Crystal record: Ir5Ni (Amm2)

Ir5Ni was derived from Ir5Co (Amm2) by replacing Co by Ni.

Method
VASP relaxed the cell in r2SCAN, with PBE PAW potentials (Ni, Ir), a 450 eV cutoff, Gaussian smearing of 0.1 eV. A copy was also relaxed with the machine-learned potential MACE-MPA-0.

Computing times, on virtual CPUs of a shared Intel Xeon server
Method | k-points | One run
r2SCAN (VASP) | 13×8×5 | not given
r2SCAN (GPAW) | 13×8×5 | 10 min on 8 CPUs
v2-sregTM (VASP) | 13×8×5 | not given
LAK (VASP) | 13×8×5 | not given
MACE-MPA-0 | n/a | under 1 s on 1 CPU
One run is the wall time to compute the 6-atom cell from scratch, at fixed geometry with those k-points, plus any analysis of its bands, orbitals and charges, which differs between methods.

The properties listed below are for a state with no moment on Ni. The density of states is a broadened average over interpolated bands, and can be 20% or more from the value at the Fermi level itself. The k-mesh alone can make changes of about 3% in the density of states, so its trend here is hardly resolved.

Properties
Method | Formation energy (eV/atom) | Volume per atom (Å³) | Bulk modulus (GPa) | Density of states at E_F (states/eV per atom)
r2SCAN | 0.086 | 13.81 | n/a | 1.31
MACE-MPA-0 | 0.057 | 13.96 | 343 | n/a

It has no band gap in r2SCAN, and the states at the Fermi level are mainly Ir d and Ni d.

Stability
At 0 K, MACE-MPA-0 finds no imaginary vibration in a supercell of 48 atoms. In r2SCAN it is unstable against its elements.

Structure
The crystal is orthorhombic (Amm2). Its primitive cell in extended XYZ format, in Å:
6
Lattice="0 2.7193 0 -4.3669 0 0 0 -1.3596 6.9792" pbc="T T T"
Ni 0 0 0.007
Ir 0 1.36 2.301
Ir 0 0 4.72
Ir -2.183 1.36 5.501
Ir -2.183 1.36 0.769
Ir -2.183 0 3.098